Relaxed structures: VMo2Si3C6

A uniaxial stress strained VMo2Si3C6 along [1-100]. Positive strain is tensile. Indices refer to the conventional cell of the ordered crystal (P3m1). The atoms and the rest of the lattice relaxed, so that the only stress is the imposed one.

VMo2Si3C6 (P3m1), relaxed in mBEEF (VASP):
{"group": "P3m1", "cell": {"a": 3.115, "c": 15.964}, "sites": [["C", "1a", 0, 0, 0.3839], ["C", "1a", 0, 0, 0.8601], ["C", "1b", "1/3", "2/3", 0.0469], ["C", "1b", "1/3", "2/3", 0.6958], ["C", "1c", "2/3", "1/3", 0.2286], ["C", "1c", "2/3", "1/3", 0.541], ["Mo", "1a", 0, 0, 0.9864], ["Mo", "1b", "1/3", "2/3", 0.1697], ["Si", "1a", 0, 0, 0.5034], ["Si", "1c", "2/3", "1/3", 0.3469], ["Si", "1c", "2/3", "1/3", 0.6609], ["V", "1b", "1/3", "2/3", 0.8227]]}

VMo2Si3C6 (P3m1), +1% uniaxial strain along [1-100], relaxed in r2SCAN (VASP):
{"group": "Cm", "cell": {"a": 5.469, "b": 3.118, "c": 15.945, "beta": 90.19}, "sites": [["C", "2a", 0.0005, 0, 0.3835], ["C", "2a", 0.166, 0.5, 0.6969], ["C", "2a", 0.1721, 0.5, 0.0462], ["C", "2a", 0.33, 0, 0.2276], ["C", "2a", 0.3333, 0, 0.5412], ["C", "2a", 0.5, 0.5, 0.8592], ["Mo", "2a", 0.0018, 0, 0.9866], ["Mo", "2a", 0.1619, 0.5, 0.1694], ["Si", "2a", 0.0005, 0, 0.5035], ["Si", "2a", 0.3325, 0, 0.3463], ["Si", "2a", 0.3334, 0, 0.6616], ["V", "2a", 0.168, 0.5, 0.8242]]}

VMo2Si3C6 (P3m1), +1% uniaxial strain along [1-100], relaxed in PBEsol (VASP):
{"group": "Cm", "cell": {"a": 5.449, "b": 3.105, "c": 15.897, "beta": 90.38}, "sites": [["C", "2a", 0.0023, 0, 0.8592], ["C", "2a", 0.1666, 0.5, 0.6981], ["C", "2a", 0.1767, 0.5, 0.0453], ["C", "2a", 0.326, 0, 0.2269], ["C", "2a", 0.3327, 0, 0.5417], ["C", "2a", 0.4986, 0.5, 0.3835], ["Mo", "2a", 0.005, 0, 0.9859], ["Mo", "2a", 0.1581, 0.5, 0.1684], ["Si", "2a", 0.3301, 0, 0.3462], ["Si", "2a", 0.334, 0, 0.6625], ["Si", "2a", 0.4997, 0.5, 0.5039], ["V", "2a", 0.1703, 0.5, 0.8246]]}

VMo2Si3C6 (P3m1), +1% uniaxial strain along [1-100], relaxed in mBEEF (VASP):
{"group": "Cm", "cell": {"a": 5.449, "b": 3.107, "c": 15.928, "beta": 90.15}, "sites": [["C", "2a", 0.0026, 0, 0.3836], ["C", "2a", 0.1657, 0.5, 0.6961], ["C", "2a", 0.1703, 0.5, 0.0466], ["C", "2a", 0.3324, 0, 0.228], ["C", "2a", 0.3345, 0, 0.5411], ["C", "2a", 0.4964, 0.5, 0.8599], ["Mo", "2a", 0, 0, 0.9865], ["Mo", "2a", 0.1637, 0.5, 0.1696], ["Si", "2a", 0.0019, 0, 0.5034], ["Si", "2a", 0.3333, 0, 0.6613], ["Si", "2a", 0.3348, 0, 0.3466], ["V", "2a", 0.1644, 0.5, 0.8235]]}

VMo2Si3C6 (P3m1), +2% uniaxial strain along [1-100], relaxed in r2SCAN (VASP):
{"group": "Cm", "cell": {"a": 5.523, "b": 3.109, "c": 15.907, "beta": 90.34}, "sites": [["C", "2a", 0.0014, 0, 0.3832], ["C", "2a", 0.1653, 0.5, 0.6971], ["C", "2a", 0.1763, 0.5, 0.046], ["C", "2a", 0.3276, 0, 0.2271], ["C", "2a", 0.3336, 0, 0.5413], ["C", "2a", 0.4994, 0.5, 0.8591], ["Mo", "2a", 0.0027, 0, 0.9868], ["Mo", "2a", 0.1579, 0.5, 0.1693], ["Si", "2a", 0.0013, 0, 0.5036], ["Si", "2a", 0.3323, 0, 0.3461], ["Si", "2a", 0.3335, 0, 0.6619], ["V", "2a", 0.1688, 0.5, 0.8247]]}

VMo2Si3C6 (P3m1), +2% uniaxial strain along [1-100], relaxed in PBEsol (VASP):
{"group": "Cm", "cell": {"a": 5.503, "b": 3.096, "c": 15.85, "beta": 90.71}, "sites": [["C", "2a", 0.0044, 0, 0.8591], ["C", "2a", 0.1663, 0.5, 0.6984], ["C", "2a", 0.1851, 0.5, 0.0453], ["C", "2a", 0.3197, 0, 0.2263], ["C", "2a", 0.3322, 0, 0.5418], ["C", "2a", 0.4977, 0.5, 0.3831], ["Mo", "2a", 0.009, 0, 0.9862], ["Mo", "2a", 0.1503, 0.5, 0.1681], ["Si", "2a", 0.3276, 0, 0.3459], ["Si", "2a", 0.3344, 0, 0.6629], ["Si", "2a", 0.4996, 0.5, 0.5039], ["V", "2a", 0.1735, 0.5, 0.8253]]}

VMo2Si3C6 (P3m1), +2% uniaxial strain along [1-100], relaxed in mBEEF (VASP):
{"group": "Cm", "cell": {"a": 5.503, "b": 3.099, "c": 15.893, "beta": 90.25}, "sites": [["C", "2a", 0.0038, 0, 0.3833], ["C", "2a", 0.1646, 0.5, 0.6965], ["C", "2a", 0.1742, 0.5, 0.0463], ["C", "2a", 0.3309, 0, 0.2275], ["C", "2a", 0.3346, 0, 0.5411], ["C", "2a", 0.4952, 0.5, 0.8598], ["Mo", "2a", 0.0008, 0, 0.9866], ["Mo", "2a", 0.1605, 0.5, 0.1694], ["Si", "2a", 0.0026, 0, 0.5035], ["Si", "2a", 0.3331, 0, 0.6617], ["Si", "2a", 0.3351, 0, 0.3464], ["V", "2a", 0.1646, 0.5, 0.8242]]}

VMo2Si3C6 (P3m1), +3% uniaxial strain along [1-100], relaxed in r2SCAN (VASP):
{"group": "Cm", "cell": {"a": 5.577, "b": 3.101, "c": 15.867, "beta": 90.48}, "sites": [["C", "2a", 0.0022, 0, 0.383], ["C", "2a", 0.1647, 0.5, 0.6974], ["C", "2a", 0.18, 0.5, 0.0457], ["C", "2a", 0.3255, 0, 0.2265], ["C", "2a", 0.3338, 0, 0.5414], ["C", "2a", 0.4991, 0.5, 0.859], ["Mo", "2a", 0.0033, 0, 0.987], ["Mo", "2a", 0.1539, 0.5, 0.1692], ["Si", "2a", 0.0019, 0, 0.5036], ["Si", "2a", 0.3322, 0, 0.3459], ["Si", "2a", 0.3336, 0, 0.6623], ["V", "2a", 0.1698, 0.5, 0.8252]]}

VMo2Si3C6 (P3m1), +3% uniaxial strain along [1-100], relaxed in PBEsol (VASP):
{"group": "Cm", "cell": {"a": 5.558, "b": 3.088, "c": 15.802, "beta": 90.92}, "sites": [["C", "2a", 0.0047, 0, 0.859], ["C", "2a", 0.1657, 0.5, 0.6987], ["C", "2a", 0.1911, 0.5, 0.0452], ["C", "2a", 0.3162, 0, 0.2256], ["C", "2a", 0.3319, 0, 0.5418], ["C", "2a", 0.4976, 0.5, 0.3828], ["Mo", "2a", 0.0115, 0, 0.9865], ["Mo", "2a", 0.1454, 0.5, 0.1679], ["Si", "2a", 0.3263, 0, 0.3456], ["Si", "2a", 0.3346, 0, 0.6633], ["Si", "2a", 0.4998, 0.5, 0.504], ["V", "2a", 0.1752, 0.5, 0.8259]]}

VMo2Si3C6 (P3m1), +3% uniaxial strain along [1-100], relaxed in mBEEF (VASP):
{"group": "Cm", "cell": {"a": 5.557, "b": 3.085, "c": 15.857, "beta": 90.73}, "sites": [["C", "2a", 0.0077, 0, 0.8598], ["C", "2a", 0.1655, 0.5, 0.6967], ["C", "2a", 0.1888, 0.5, 0.0465], ["C", "2a", 0.3175, 0, 0.2269], ["C", "2a", 0.3305, 0, 0.5411], ["C", "2a", 0.4965, 0.5, 0.383], ["Mo", "2a", 0.0099, 0, 0.9869], ["Mo", "2a", 0.1469, 0.5, 0.1691], ["Si", "2a", 0.326, 0, 0.3461], ["Si", "2a", 0.3339, 0, 0.6619], ["Si", "2a", 0.498, 0.5, 0.5034], ["V", "2a", 0.1787, 0.5, 0.8248]]}

VMo2Si3C6 (P3m1), +3% uniaxial strain along [1-100], other dimensions held, relaxed in r2SCAN (VASP):
{"group": "Cm", "cell": {"a": 5.577, "b": 3.126, "c": 15.983, "beta": 90.0}, "sites": [["C", "2a", 0.004, 0, 0.6171], ["C", "2a", 0.1635, 0.5, 0.3025], ["C", "2a", 0.1729, 0.5, 0.9543], ["C", "2a", 0.3314, 0, 0.7737], ["C", "2a", 0.334, 0, 0.4587], ["C", "2a", 0.4963, 0.5, 0.1405], ["Mo", "2a", 0.0002, 0, 0.0128], ["Mo", "2a", 0.161, 0.5, 0.8308], ["Si", "2a", 0.0023, 0, 0.4965], ["Si", "2a", 0.3324, 0, 0.3379], ["Si", "2a", 0.3355, 0, 0.6543], ["V", "2a", 0.1666, 0.5, 0.1746]]}

VMo2Si3C6 (P3m1), +3% uniaxial strain along [1-100], other dimensions held, relaxed in PBEsol (VASP):
{"group": "Cm", "cell": {"a": 5.557, "b": 3.115, "c": 15.938, "beta": 90.0}, "sites": [["C", "2a", 0.0034, 0, 0.6172], ["C", "2a", 0.1629, 0.5, 0.3012], ["C", "2a", 0.1749, 0.5, 0.9553], ["C", "2a", 0.3298, 0, 0.7745], ["C", "2a", 0.3333, 0, 0.4582], ["C", "2a", 0.4974, 0.5, 0.1405], ["Mo", "2a", 0.0021, 0, 0.0135], ["Mo", "2a", 0.1595, 0.5, 0.8319], ["Si", "2a", 0.0019, 0, 0.4962], ["Si", "2a", 0.3322, 0, 0.3369], ["Si", "2a", 0.3345, 0, 0.6545], ["V", "2a", 0.1681, 0.5, 0.174]]}

VMo2Si3C6 (P3m1), +3% uniaxial strain along [1-100], other dimensions held, relaxed in mBEEF (VASP):
{"group": "Cm", "cell": {"a": 5.557, "b": 3.115, "c": 15.965, "beta": 90.0}, "sites": [["C", "2a", 0.0044, 0, 0.617], ["C", "2a", 0.1631, 0.5, 0.3031], ["C", "2a", 0.1737, 0.5, 0.954], ["C", "2a", 0.332, 0, 0.7733], ["C", "2a", 0.334, 0, 0.459], ["C", "2a", 0.4952, 0.5, 0.1397], ["Mo", "2a", 0.0005, 0, 0.013], ["Mo", "2a", 0.1612, 0.5, 0.8308], ["Si", "2a", 0.0023, 0, 0.4967], ["Si", "2a", 0.3321, 0, 0.3382], ["Si", "2a", 0.3359, 0, 0.6541], ["V", "2a", 0.1655, 0.5, 0.1749]]}
